Relaxed structures: Ba7F12Cl2

One point defect at a time was put into Ba7F12Cl2: F vacancy (next to 4 Ba and 5 F); Cl vacancy (15-fold site). The perfect cell has 42 atoms. Its lattice was held, and the atoms relaxed.

Ba7F12Cl2 (P-6), relaxed in HSE06:
{"group": "P-6", "cell": {"a": 10.673, "c": 4.184}, "sites": [["Ba", "1e", "2/3", "1/3", 0], ["Ba", "3j", 0.0773, 0.6351, 0], ["Ba", "3k", 0.2666, 0.0457, 0.5], ["Cl", "1a", 0, 0, 0], ["Cl", "1d", "1/3", "2/3", 0.5], ["F", "3j", 0.0971, 0.3968, 0], ["F", "3j", 0.3903, 0.2134, 0], ["F", "3k", 0.0551, 0.7699, 0.5], ["F", "3k", 0.5472, 0.1183, 0.5]]}

Ba7F12Cl2 (P-6), relaxed in PBEsol:
{"group": "P-6", "cell": {"a": 10.539, "c": 4.124}, "sites": [["Ba", "1e", "2/3", "1/3", 0], ["Ba", "3j", 0.0765, 0.6331, 0], ["Ba", "3k", 0.2649, 0.0447, 0.5], ["Cl", "1a", 0, 0, 0], ["Cl", "1d", "1/3", "2/3", 0.5], ["F", "3j", 0.0983, 0.3961, 0], ["F", "3j", 0.3898, 0.2123, 0], ["F", "3k", 0.0535, 0.7692, 0.5], ["F", "3k", 0.5475, 0.1176, 0.5]]}

Ba7F12Cl2 (P-6), relaxed in r2SCAN+D3(BJ)-ATM:
{"group": "P-6", "cell": {"a": 10.607, "c": 4.153}, "sites": [["Ba", "1e", "2/3", "1/3", 0], ["Ba", "3j", 0.0754, 0.4432, 0], ["Ba", "3k", 0.2646, 0.2204, 0.5], ["Cl", "1a", 0, 0, 0], ["Cl", "1d", "1/3", "2/3", 0.5], ["F", "3j", 0.0985, 0.7026, 0], ["F", "3j", 0.3899, 0.1787, 0], ["F", "3k", 0.0526, 0.2836, 0.5], ["F", "3k", 0.549, 0.4317, 0.5]]}

A neutral F vacancy (next to 4 Ba and 5 F) in Ba7F12Cl2 (P-6), 42-atom cell, spin-polarized, relaxed in HSE06:
41
Lattice="0 0 -8.3687 5.3365 -9.2431 0 -10.673 0 0" pbc="T T T"
F -1.076 -8.666 -8.363
Cl -5.334 -3.067 -8.355
F -2.33 -1.105 -8.35
F -3.559 -8.361 -6.276
F 3.692 -8.134 -6.276
Cl 0 -6.156 -6.276
Ba -6.267 -5.542 -6.276
F -3.516 -5.226 -6.276
F -8.09 -3.591 -6.276
Ba -2.704 -2.703 -6.276
F -0.12 -2 -6.276
Ba -7.041 -1.046 -6.276
Ba 5.322 -9.24 -4.185
F -1.076 -8.666 -4.19
Ba 1.532 -8.22 -4.167
F -5.141 -6.686 -4.183
Ba -2.564 -6.464 -4.178
F 2.705 -5.846 -4.181
F -1.618 -3.984 -4.171
Ba 1.029 -3.796 -4.181
Cl -5.334 -3.067 -4.198
F -8.57 -1.442 -4.172
F -2.33 -1.105 -4.203
F -3.528 -8.341 -2.092
F 3.723 -8.156 -2.092
Cl -0.011 -6.157 -2.092
Ba -6.264 -5.541 -2.092
F -3.528 -5.202 -2.092
F -8.084 -3.589 -2.092
Ba -2.742 -2.652 -2.092
F -0.14 -1.985 -2.092
Ba -7 -1.039 -2.092
F -4.401 -0.443 -2.092
Ba 5.322 -9.24 0
Ba 1.532 -8.22 -0.017
F -5.141 -6.686 -0.001
Ba -2.564 -6.464 -0.007
F 2.705 -5.846 -0.003
F -1.618 -3.984 -0.014
Ba 1.029 -3.796 -0.003
F -8.57 -1.442 -0.012

A neutral F vacancy (next to 4 Ba and 5 F) in Ba7F12Cl2 (P-6), 42-atom cell, spin-polarized, relaxed in PBEsol:
41
Lattice="0 0 -8.2476 5.2694 -9.1268 0 -10.5388 0 0" pbc="T T T"
Ba 5.254 -9.125 -8.246
F -1.041 -8.566 -8.238
Cl -5.265 -3.024 -8.229
F -2.306 -1.099 -8.225
F -3.507 -8.245 -6.186
F 3.633 -8.035 -6.186
Cl 0.002 -6.081 -6.186
Ba -6.189 -5.457 -6.186
F -3.487 -5.167 -6.186
F -7.987 -3.532 -6.186
Ba -2.682 -2.681 -6.186
F -0.113 -1.978 -6.186
Ba -6.938 -1.04 -6.186
Ba 5.254 -9.125 -4.125
F -1.041 -8.566 -4.134
Ba 1.528 -8.1 -4.102
F -5.085 -6.598 -4.123
Ba -2.528 -6.403 -4.118
F 2.669 -5.754 -4.121
F -1.611 -3.946 -4.108
Ba 0.998 -3.742 -4.121
Cl -5.265 -3.024 -4.142
F -8.454 -1.419 -4.112
F -2.306 -1.099 -4.147
F -3.479 -8.23 -2.062
F 3.679 -8.064 -2.062
Cl -0.015 -6.079 -2.062
Ba -6.186 -5.456 -2.062
F -3.497 -5.142 -2.062
F -7.979 -3.53 -2.062
Ba -2.721 -2.626 -2.062
F -0.132 -1.969 -2.062
Ba -6.898 -1.035 -2.062
F -4.335 -0.448 -2.062
Ba 1.528 -8.1 -0.022
F -5.085 -6.598 -0.001
Ba -2.528 -6.403 -0.006
F 2.669 -5.754 -0.003
F -1.611 -3.946 -0.016
Ba 0.998 -3.742 -0.003
F -8.454 -1.419 -0.012

A neutral F vacancy (next to 4 Ba and 5 F) in Ba7F12Cl2 (P-6), 42-atom cell, spin-polarized, relaxed in r2SCAN:
41
Lattice="0 0 -8.3349 5.3194 -9.2134 0 -10.6388 0 0" pbc="T T T"
F -1.061 -8.644 -8.333
Cl -5.316 -3.06 -8.323
F -2.312 -1.119 -8.319
F -3.545 -8.309 -6.251
F 3.662 -8.123 -6.251
Cl -0.003 -6.132 -6.251
Ba -6.253 -5.512 -6.251
F -3.525 -5.212 -6.251
F -8.059 -3.56 -6.251
Ba -2.706 -2.7 -6.251
F -0.1 -1.996 -6.251
Ba -6.997 -1.041 -6.251
Ba 5.31 -9.212 -4.167
F -1.061 -8.644 -4.169
Ba 1.548 -8.189 -4.152
F -5.143 -6.663 -4.167
Ba -2.561 -6.462 -4.162
F 2.694 -5.812 -4.166
F -1.627 -3.979 -4.154
Ba 1.011 -3.769 -4.165
Cl -5.316 -3.06 -4.18
F -8.527 -1.425 -4.159
F -2.312 -1.119 -4.184
F -3.53 -8.302 -2.084
F 3.695 -8.148 -2.084
Cl -0.012 -6.137 -2.084
Ba -6.251 -5.513 -2.084
F -3.534 -5.193 -2.084
F -8.054 -3.56 -2.084
Ba -2.74 -2.654 -2.084
F -0.113 -1.99 -2.084
Ba -6.965 -1.041 -2.084
F -4.373 -0.456 -2.084
Ba 5.31 -9.212 -0.001
Ba 1.548 -8.189 -0.015
F -5.143 -6.663 -0.001
Ba -2.561 -6.462 -0.005
F 2.694 -5.812 -0.001
F -1.627 -3.979 -0.013
Ba 1.011 -3.769 -0.002
F -8.527 -1.425 -0.009

A neutral F vacancy (next to 4 Ba and 5 F) in Ba7F12Cl2 (P-6), 42-atom cell, spin-polarized, relaxed in r2SCAN+D3(BJ)-ATM:
41
Lattice="0 0 -8.3058 5.3036 -9.1862 0 -10.6073 0 0" pbc="T T T"
F -1.053 -8.619 -8.303
Cl -5.3 -3.052 -8.295
F -2.305 -1.118 -8.289
F -3.533 -8.281 -6.229
F 3.644 -8.101 -6.229
Cl -0.002 -6.115 -6.229
Ba -6.235 -5.491 -6.229
F -3.519 -5.197 -6.229
F -8.034 -3.546 -6.229
Ba -2.705 -2.692 -6.229
F -0.098 -1.991 -6.229
Ba -6.966 -1.04 -6.229
F -1.053 -8.619 -4.156
F -5.13 -6.643 -4.153
F 2.685 -5.79 -4.152
Ba 1.003 -3.755 -4.151
Cl -5.3 -3.052 -4.164
F -2.305 -1.118 -4.17
Ba -0.009 0.001 -4.153
Ba 1.548 -8.163 -4.141
Ba -2.553 -6.448 -4.148
F -1.626 -3.97 -4.14
F -8.498 -1.419 -4.145
F -3.522 -8.276 -2.076
F 3.679 -8.126 -2.076
Cl -0.011 -6.119 -2.076
Ba -6.233 -5.493 -2.076
F -3.526 -5.179 -2.076
F -8.029 -3.546 -2.076
Ba -2.736 -2.649 -2.076
F -0.109 -1.985 -2.076
Ba -6.94 -1.039 -2.076
F -4.357 -0.456 -2.076
Ba 1.548 -8.163 -0.012
F -5.13 -6.643 0
Ba -2.553 -6.448 -0.005
F 2.685 -5.79 0
F -1.626 -3.97 -0.013
Ba 1.003 -3.755 -0.002
F -8.498 -1.419 -0.008
Ba -0.009 0.001 0

A neutral Cl vacancy (15-fold site) in Ba7F12Cl2 (P-6), 42-atom cell, spin-polarized, relaxed in HSE06:
{"group": "P-6", "cell": {"a": 10.673, "c": 8.369}, "sites": [["Ba", "2i", "2/3", "1/3", 0.25], ["Ba", "3j", 0.2668, 0.0455, 0], ["Ba", "3k", 0.2667, 0.0459, 0.5], ["Ba", "6l", 0.0776, 0.6352, 0.2496], ["Cl", "1d", "1/3", "2/3", 0.5], ["Cl", "2g", 0, 0, 0.2501], ["F", "3j", 0.0552, 0.7699, 0], ["F", "3j", 0.5473, 0.1185, 0], ["F", "3k", 0.0556, 0.77, 0.5], ["F", "3k", 0.5468, 0.1183, 0.5], ["F", "6l", 0.0977, 0.3976, 0.2496], ["F", "6l", 0.3901, 0.2133, 0.2499]]}

A neutral Cl vacancy (15-fold site) in Ba7F12Cl2 (P-6), 42-atom cell, spin-polarized, relaxed in PBEsol:
{"group": "P-6", "cell": {"a": 10.539, "c": 8.248}, "sites": [["Ba", "2i", "2/3", "1/3", 0.2498], ["Ba", "3j", 0.265, 0.0444, 0], ["Ba", "3k", 0.265, 0.0448, 0.5], ["Ba", "6l", 0.0766, 0.633, 0.2498], ["Cl", "1d", "1/3", "2/3", 0.5], ["Cl", "2g", 0, 0, 0.25], ["F", "3j", 0.0533, 0.7689, 0], ["F", "3j", 0.5478, 0.1181, 0], ["F", "3k", 0.0538, 0.7694, 0.5], ["F", "3k", 0.5472, 0.1174, 0.5], ["F", "6l", 0.0989, 0.3969, 0.2497], ["F", "6l", 0.3897, 0.2121, 0.2499]]}

A neutral Cl vacancy (15-fold site) in Ba7F12Cl2 (P-6), 42-atom cell, spin-polarized, relaxed in r2SCAN:
{"group": "P-6", "cell": {"a": 10.639, "c": 8.335}, "sites": [["Ba", "2i", "2/3", "1/3", 0.2499], ["Ba", "3j", 0.2653, 0.2204, 0], ["Ba", "3k", 0.2654, 0.2206, 0.5], ["Ba", "6l", 0.0762, 0.4432, 0.2506], ["Cl", "1c", "1/3", "2/3", 0], ["Cl", "2g", 0, 0, 0.2498], ["F", "3j", 0.0537, 0.2846, 0], ["F", "3j", 0.5484, 0.4308, 0], ["F", "3k", 0.053, 0.2836, 0.5], ["F", "3k", 0.5491, 0.4312, 0.5], ["F", "6l", 0.0982, 0.7019, 0.2502], ["F", "6l", 0.3899, 0.178, 0.2501]]}

A neutral Cl vacancy (15-fold site) in Ba7F12Cl2 (P-6), 42-atom cell, spin-polarized, relaxed in r2SCAN+D3(BJ)-ATM:
{"group": "P-6", "cell": {"a": 10.607, "c": 8.306}, "sites": [["Ba", "2i", "2/3", "1/3", 0.2498], ["Ba", "3j", 0.2648, 0.22, 0], ["Ba", "3k", 0.2649, 0.2203, 0.5], ["Ba", "6l", 0.0761, 0.4437, 0.2508], ["Cl", "1c", "1/3", "2/3", 0], ["Cl", "2g", 0, 0, 0.2498], ["F", "3j", 0.0534, 0.2845, 0], ["F", "3j", 0.5486, 0.4312, 0], ["F", "3k", 0.0527, 0.2833, 0.5], ["F", "3k", 0.5492, 0.4316, 0.5], ["F", "6l", 0.0985, 0.7024, 0.2503], ["F", "6l", 0.3897, 0.1781, 0.2501]]}
